Relaxed structures: Ag4Zn5

The outermost plane of Ag on both faces of a (100) film of Ag4Zn5 was replaced by Mg, Cu or Au. The film has 18 atoms in its cell. They relaxed, at the in-plane lattice that an earlier step gave it.

A (100) film of Ag4Zn5, about 8 Å thick ({110} on the underlying cubic axes), relaxed in PBEsol:
18
Lattice="8.1998 0 0 0 4.0388 0 0 0 20.0486" pbc="T T F"
Ag 0 0 6.632
Zn 2.77 0 6.776
Zn 5.43 0 6.776
Zn 4.1 2.019 7.746
Ag 1.464 2.019 7.891
Ag 6.735 2.019 7.891
Zn 2.732 0 9.427
Zn 5.468 0 9.427
Ag 0 0 9.503
Ag 4.1 2.019 10.546
Zn 1.368 2.019 10.622
Zn 6.832 2.019 10.622
Ag 2.635 0 12.157
Ag 5.564 0 12.157
Zn 0 0 12.303
Zn 1.33 2.019 13.273
Zn 6.87 2.019 13.273
Ag 4.1 2.019 13.416

A (100) film of Ag4Zn5, about 8 Å thick ({110} on the underlying cubic axes), with Mg for the outermost Ag, relaxed in PBEsol:
18
Lattice="8.1998 0 0 0 4.0388 0 0 0 19.8267" pbc="T T F"
Mg 0 0 6.429
Zn 2.84 0 6.686
Zn 5.36 0 6.686
Ag 1.445 2.019 7.734
Zn 4.1 2.019 7.746
Ag 6.755 2.019 7.734
Ag 0 0 9.304
Zn 2.739 0 9.337
Zn 5.46 0 9.337
Zn 1.36 2.019 10.49
Ag 4.1 2.019 10.523
Zn 6.839 2.019 10.49
Zn 0 0 12.08
Ag 2.655 0 12.093
Ag 5.545 0 12.093
Zn 1.26 2.019 13.141
Zn 6.94 2.019 13.141
Mg 4.1 2.019 13.398

A (100) film of Ag4Zn5, about 8 Å thick ({110} on the underlying cubic axes), with Cu for the outermost Ag, relaxed in PBEsol:
18
Lattice="8.1998 0 0 0 4.0388 0 0 0 19.8267" pbc="T T F"
Zn 2.7 0 6.67
Zn 5.499 0 6.67
Cu 0 0 6.917
Zn 4.1 2.019 7.501
Ag 1.432 2.019 7.783
Ag 6.768 2.019 7.783
Zn 2.704 0 9.294
Zn 5.496 0 9.294
Ag 0 0 9.55
Ag 4.1 2.019 10.277
Zn 1.396 2.019 10.533
Zn 6.804 2.019 10.533
Ag 2.668 0 12.044
Ag 5.532 0 12.044
Zn 0 0 12.325
Cu 4.1 2.019 12.91
Zn 1.399 2.019 13.157
Zn 6.8 2.019 13.157

A (100) film of Ag4Zn5, about 8 Å thick ({110} on the underlying cubic axes), with Au for the outermost Ag, relaxed in PBEsol:
18
Lattice="8.1998 0 0 0 4.0388 0 0 0 19.8267" pbc="T T F"
Au 0 0 6.64
Zn 2.716 0 6.602
Zn 5.484 0 6.602
Zn 4.1 2.019 7.48
Ag 1.489 2.019 7.832
Ag 6.711 2.019 7.832
Zn 2.725 0 9.276
Zn 5.475 0 9.276
Ag 0 0 9.519
Ag 4.1 2.019 10.308
Zn 1.375 2.019 10.551
Zn 6.825 2.019 10.551
Ag 2.611 0 11.995
Ag 5.589 0 11.995
Zn 0 0 12.347
Zn 1.384 2.019 13.224
Au 4.1 2.019 13.186
Zn 6.816 2.019 13.224
